Co2MnMoO8 (C2/m)

The starting structure is that of CoMoO4 (C2/m), with the Mo on one of its sites replaced by Mn.

VASP relaxed the atoms and the lattice in PBE+U, with PBE PAW potentials (O, Mn_pv, Co, Mo_pv), a 520 eV cutoff, Gaussian smearing of 0.05 eV, U = 3.9 eV on Mn d, U = 3.32 eV on Co d, U = 4.38 eV on Mo d and 4×4×4 k-points along the computed cell's own vectors. r2SCAN was run once at that geometry, with no U, from the same starting spins. The spins are collinear and spin–orbit coupling is left out, so no moment has an orbital part. An atom's moment is the part within a sphere round it, so the atoms' moments needn't add up to the cell's. In a test, such moments on V to Ni lay typically 0.2 to 0.4 μB from measured ordered moments. In a test, a search of spin orders like the one below ended with antiparallel spins for three in four known antiferromagnets, and with parallel ones for seven in eight ferromagnets.

Computing times, on virtual CPUs of a shared Intel Xeon server
Method | k-points | Work | Runs | Total CPU time
PBE+U (VASP) | 4×4×4 | 1 cell of 24 atoms, relaxed | 35 | 52 h
r2SCAN (VASP) | 4×4×4 | 1 cell of 24 atoms, fixed geometry | 1 | 3.2 h
A total includes any relaxation, mostly from another method's geometry, and further runs for band edges, spin states, other properties or references, whose cells and meshes can differ.

The atoms moved far, or the cell changed much in shape, as it relaxed. So its bonds may not be those of the starting structure. The PBE+U formation energy is against the pure elements, each relaxed by the same method but with no U on Mn, Co or Mo. It includes the fitted corrections of Wang et al. (2021) that the Materials Project uses: −0.687 eV for each O, −1.668 eV for each Mn, −1.638 eV for each Co and −3.202 eV for each Mo. In a test on known compounds, such values lay typically 0.05 eV per atom from measured enthalpies, and over 0.18 in one case of ten. It doesn't show whether the crystal is stable against other compounds.

The crystal is monoclinic (C2/m). Its 24-atom cell in fractional coordinates:
a, b, c = 6.742, 6.742, 6.974 Å; α, β, γ = 104.84°, 104.84°, 83.13°
O 0.3075 0.0101 0.6057
O 0.394 0.6979 0.286
O 0.0466 0.6822 0.9735
O 0.3601 0.3601 0.9479
O 0.6979 0.394 0.286
O 0.6986 0.6986 0.6186
O 0.0101 0.3075 0.6057
O 0.606 0.3021 0.714
O 0.6822 0.0466 0.9735
O 0.3014 0.3014 0.3814
O 0.3021 0.606 0.714
O 0.6399 0.6399 0.0521
O 0.6925 0.9899 0.3943
O 0.3178 0.9534 0.0265
O 0.9899 0.6925 0.3943
O 0.9534 0.3178 0.0265
Mn 0.6809 0.3191 0
Mn 0.3191 0.6809 0
Co 0.7962 0.7962 0.9227
Co 0.2038 0.2038 0.0773
Co 0.2794 0.7206 0.5
Co 0.7206 0.2794 0.5
Mo 0.2782 0.2782 0.6268
Mo 0.7218 0.7218 0.3732

Spin moments in μB, in the same order of atoms:
PBE+U: 0.10 0.25 0.31 0.14 0.25 0.10 0.10 0.25 0.31 0.10 0.25 0.14 0.10 0.31 0.10 0.31 −2.78 −2.78 2.89 2.89 3.02 3.02 0.10 0.10
r2SCAN: 0.11 0.25 0.28 0.14 0.25 0.12 0.11 0.25 0.28 0.12 0.25 0.14 0.11 0.28 0.11 0.28 −2.53 −2.53 2.81 2.81 2.95 2.95 0.04 0.04

Net spin moment of the 24-atom cell: PBE+U gives 10.00 μB, r2SCAN gives 10.00 μB
Formation energy: PBE+U gives −1.554 eV/atom
Volume: PBE+U gives 12.32 Å³ per atom

In PBE+U the state given has antiparallel spins that don't cancel, and a gap at the computed k-points. Its spins started with sizes of 5 μB on Mn and 0.6 μB on Co. The crystal was first relaxed from a start with parallel spins, and two other patterns of signs were then tried at that geometry. The lower lay 81 meV per atom of Co or Mn below the first state, so it was relaxed in its turn and is the one given. The first had parallel spins, with a net moment of 21.87 μB for this cell. An order that wasn't tried may lie lower. The relaxation kept the symmetry of the atoms and their starting spins. Any distortions of under 0.02 Å were then averaged out.